Relaxed structures: RbCl

In strained RbCl, one Cl atom in 16 was replaced by S, Se or Te. All runs used one cell of 32 atoms, in which the atoms and the lattice normal to the strained plane relaxed.

RbCl (R-3m), under +1% of biaxial strain in the (111) plane, relaxed in PBE (Quantum ESPRESSO):
{"group": "R-3m", "cell": {"a": 5.713, "c": 6.858}, "sites": [["Cl", "3b", 0, 0, 0.5], ["Rb", "3a", 0, 0, 0]]}

S substituting for Cl in RbCl (R-3m), under +1% of biaxial strain in the (111) plane, 1 in 16, spin-polarized, relaxed in PBE (Quantum ESPRESSO):
{"group": "R-3m", "cell": {"a": 11.427, "c": 27.516}, "sites": [["Cl", "3b", 0, 0, 0.5], ["Cl", "6c", 0, 0, 0.2501], ["Cl", "9d", 0, 0.5, 0.5], ["Cl", "9e", 0, 0.5, 0], ["Cl", "18h", 0.0012, 0.5006, 0.2502], ["Rb", "6c", 0, 0, 0.1253], ["Rb", "6c", 0, 0, 0.3751], ["Rb", "18h", 0.0004, 0.5002, 0.1251], ["Rb", "18h", 0.0027, 0.5014, 0.3756], ["S", "3a", 0, 0, 0]]}

Se substituting for Cl in RbCl (R-3m), under +1% of biaxial strain in the (111) plane, 1 in 16, spin-polarized, relaxed in PBE (Quantum ESPRESSO):
{"group": "R-3m", "cell": {"a": 11.427, "c": 27.69}, "sites": [["Cl", "3b", 0, 0, 0.5], ["Cl", "6c", 0, 0, 0.2502], ["Cl", "9d", 0, 0.5, 0.5], ["Cl", "9e", 0, 0.5, 0], ["Cl", "18h", 0.0024, 0.5012, 0.2494], ["Rb", "6c", 0, 0, 0.1276], ["Rb", "6c", 0, 0, 0.3757], ["Rb", "18h", 0.0019, 0.501, 0.1252], ["Rb", "18h", 0.0061, 0.503, 0.3757], ["Se", "3a", 0, 0, 0]]}
